Relaxed structures: Ca2Ag4Zn3Al

One point defect at a time was put into Ca2Ag4Zn3Al: Zn vacancy (5-fold site); Ag vacancy (site 2 of 3). The perfect cell has 30 atoms. Its lattice was held, and the atoms relaxed.

Ca2Ag4Zn3Al (P-4m2), relaxed in r2SCAN:
{"group": "P-4m2", "cell": {"a": 4.166, "c": 11.637}, "sites": [["Ag", "1a", 0, 0, 0], ["Ag", "1b", 0.5, 0.5, 0], ["Ag", "2g", 0, 0.5, 0.6405], ["Al", "1d", 0, 0, 0.5], ["Ca", "2g", 0, 0.5, 0.2532], ["Zn", "1c", 0.5, 0.5, 0.5], ["Zn", "2g", 0, 0.5, 0.8614]]}

Ca2Ag4Zn3Al (started in P-4m2), relaxed in PBEsol (doubtful: it relaxed to a cell whose proportions differ from the given one's by over 8%):
{"group": "C222", "cell": {"a": 5.826, "b": 5.827, "c": 11.594}, "sites": [["Ag", "2a", 0, 0, 0], ["Ag", "2b", 0, 0.5, 0], ["Ag", "4k", 0.25, 0.25, 0.3587], ["Al", "2d", 0, 0, 0.5], ["Ca", "4k", 0.25, 0.25, 0.7487], ["Zn", "2c", 0, 0.5, 0.5], ["Zn", "4k", 0.25, 0.25, 0.1391]]}

A neutral Zn vacancy (5-fold site) in Ca2Ag4Zn3Al (P-4m2), 30-atom cell, relaxed in r2SCAN:
29
Lattice="4.1663 -4.1663 0 -4.1664 -8.3328 0 0 0 -11.6367" pbc="T T T"
Ag 2.083 -6.25 -11.626
Ag 0 -4.166 -11.608
Zn 2.052 -8.361 -10.048
Zn -2.083 -8.333 -10.047
Zn 2.114 -4.138 -10.048
Ca 0 -10.416 -8.669
Ca 0.004 -6.24 -8.724
Ca -0.004 -2.092 -8.724
Ag -2.083 -8.333 -7.455
Ag 2.086 -8.321 -7.464
Ag 2.08 -4.178 -7.464
Al 0.012 -8.261 -5.806
Zn -2.026 -6.241 -5.812
Zn 2.083 -6.25 -5.783
Al 0 -4.166 -5.801
Zn 2.026 -2.091 -5.812
Al -0.012 -0.072 -5.806
Ag 0 -10.416 -4.285
Ag 0.008 -6.224 -4.116
Ag -0.008 -2.109 -4.116
Ca -2.083 -8.333 -2.933
Ca 2.053 -8.347 -2.9
Ca 2.113 -4.152 -2.9
Zn -0.033 -6.254 -1.553
Zn 0.033 -2.079 -1.553
Ag 0.016 -12.43 -0.055
Ag -1.972 -10.407 -0.07
Ag -0.017 -8.402 -0.055
Ag -2.195 -6.259 -0.07

A neutral Zn vacancy (5-fold site) in Ca2Ag4Zn3Al (P-4m2), 30-atom cell, relaxed in PBEsol (doubtful: it relaxed to a cell whose proportions differ from the given one's by over 8%):
29
Lattice="4.1196 -4.1196 0 -4.1204 -8.24 0 0 0 -11.5938" pbc="T T T"
Ag 2.06 -6.18 -11.577
Ag 0 -4.12 -11.564
Zn 2.023 -8.273 -10.004
Zn -2.06 -8.24 -10.018
Zn 2.096 -4.087 -10.004
Ca -0.001 -10.3 -8.666
Ca 0.003 -6.171 -8.708
Ca -0.003 -2.069 -8.708
Ag -2.06 -8.24 -7.447
Ag 2.053 -8.237 -7.438
Ag 2.066 -4.122 -7.438
Al -0.006 -8.217 -5.774
Zn -2.046 -6.182 -5.778
Zn 2.06 -6.18 -5.773
Al 0 -4.12 -5.785
Zn 2.045 -2.057 -5.778
Al 0.005 -0.022 -5.774
Ag -0.001 -10.3 -4.15
Ag -0.001 -6.171 -4.118
Ag 0 -2.069 -4.118
Ca 2.038 -8.251 -2.876
Ca -2.06 -8.24 -2.869
Ca 2.081 -4.108 -2.876
Zn -0.014 -6.173 -1.57
Zn 0.013 -2.067 -1.57
Ag 0.013 -12.288 -0.078
Ag -1.962 -10.292 -0.086
Ag -0.014 -8.311 -0.078
Ag -2.159 -6.188 -0.086

A neutral Ag vacancy (site 2 of 3) in Ca2Ag4Zn3Al (P-4m2), 30-atom cell, relaxed in r2SCAN:
{"group": "C222", "cell": {"a": 5.892, "b": 17.676, "c": 11.637}, "sites": [["Ag", "2b", 0, 0.5, 0], ["Ag", "4g", 0, 0.1695, 0], ["Ag", "4g", 0, 0.3365, 0], ["Ag", "4k", 0.25, 0.25, 0.3616], ["Ag", "8l", 0.2438, 0.0816, 0.6454], ["Al", "2c", 0, 0.5, 0.5], ["Al", "4h", 0, 0.165, 0.5], ["Ca", "4k", 0.25, 0.25, 0.7464], ["Ca", "8l", 0.2413, 0.4153, 0.2517], ["Zn", "2d", 0, 0, 0.5], ["Zn", "4h", 0, 0.3366, 0.5], ["Zn", "4k", 0.25, 0.25, 0.1389], ["Zn", "8l", 0.2313, 0.0793, 0.8693]]}

A neutral Ag vacancy (site 2 of 3) in Ca2Ag4Zn3Al (P-4m2), 30-atom cell, relaxed in PBEsol (doubtful: it relaxed to a cell whose proportions differ from the given one's by over 8%):
{"group": "C222", "cell": {"a": 5.826, "b": 17.48, "c": 11.594}, "sites": [["Ag", "2b", 0, 0.5, 0], ["Ag", "4g", 0, 0.1704, 0], ["Ag", "4g", 0, 0.3372, 0], ["Ag", "4k", 0.25, 0.25, 0.3607], ["Ag", "8l", 0.2424, 0.0815, 0.6466], ["Al", "2c", 0, 0.5, 0.5], ["Al", "4h", 0, 0.1653, 0.5], ["Ca", "4k", 0.25, 0.25, 0.7492], ["Ca", "8l", 0.2379, 0.415, 0.2507], ["Zn", "2d", 0, 0, 0.5], ["Zn", "4h", 0, 0.3367, 0.5], ["Zn", "4k", 0.25, 0.25, 0.1393], ["Zn", "8l", 0.2241, 0.0775, 0.8701]]}
